Computed properties of RuCo2PdNi4 (Pmmm)

RuCo2PdNi4 was derived from FeCo2PdNi4 (Pmmm; itself made from Ni3Fe by substitution) by replacing Fe by Mn, then replacing Mn by Ru.

Structure relaxed by PBEsol in the program VASP. Relaxed separately: the machine-learned potential MACE-MPA-0.

Computing times, on virtual CPUs of a shared Intel Xeon server
Method | k-points | One run
PBEsol (VASP) | 11×10×5 | not given
OFR2 (VASP) | 11×10×5 | not given
r2SCAN (VASP) | 11×10×5 | not given
MACE-MPA-0 | n/a | under 1 s on 1 CPU
PBEsol+DMFT (w2dynamics) | 10×10×6 | 20 min on 16 CPUs
One run is the wall time to compute the 8-atom cell from scratch, at fixed geometry with those k-points, plus any analysis of its bands, orbitals and charges, which differs between methods. DMFT's k-points and times are for primitive cells, which can have fewer atoms, and one run covers its bands and all the iterations of its loop.

The anisotropy is the energy with the spins across an axis, as a mean over such directions, less that with them along it. Here that axis is the orthorhombic axis of 7.07 Å. It is the spin-orbit part alone, with no dipolar or shape energy, for a perfectly ordered crystal at 0 K, from the magnetic force theorem on a finer k-mesh than the one listed (in the first method, 18×18×9). In tests on 17 metals, PBEsol gave the measured sign for 16, but came within a factor of two for only 10. Bulk RuCo2PdNi4 was computed with parallel spins. At its relaxed geometry under PBEsol, one antiparallel start ends within 15 meV per magnetic atom, so the true order is left open.

{"space_group": "Pmmm (No. 47)", "abc_angstrom": [3.538, 3.625, 7.074], "angles": [90, 90, 90], "sites": [["Ru", "1a", 0, 0, 0], ["Co", "2s", 0.5, 0, 0.2441], ["Ni", "1c", 0, 0, 0.5], ["Ni", "2r", 0, 0.5, 0.2443], ["Ni", "1f", 0.5, 0.5, 0], ["Pd", "1h", 0.5, 0.5, 0.5]]}

Method | Formation energy (eV/atom) | Spin moment per atom (μB) | Volume per atom (Å³) | Magnetocrystalline anisotropy (positive for an easy axis), in meV/atom
PBEsol | 0.100 | 0.74 | 11.34 | −0.025
MACE-MPA-0 | 0.089 | n/a | 12.00 | n/a

It has no band gap in PBEsol, and the states at the Fermi level are mainly Ni d and Co d. r2SCAN in the program VASP disagrees on the spin moment per atom, giving 1.09 μB. Dynamical mean-field theory (PBEsol+DMFT in w2dynamics; U = 7.3 eV and J = 0.88 eV on Co d; U = 8.5 eV and J = 0.93 eV on Ni d; U = 5.1 eV and J = 0.7 eV on Pd d; U = 4.7 eV and J = 0.62 eV on Ru d) describes the paramagnet at 600 K. Such results depend on U and J. The paramagnet is a Fermi liquid. It has a mass enhancement of 2.1 and unscreened d moments of up to 0.9 μB.

At 0 K, MACE-MPA-0 finds no imaginary vibration in a supercell of 32 atoms. In PBEsol it is unstable against its elements.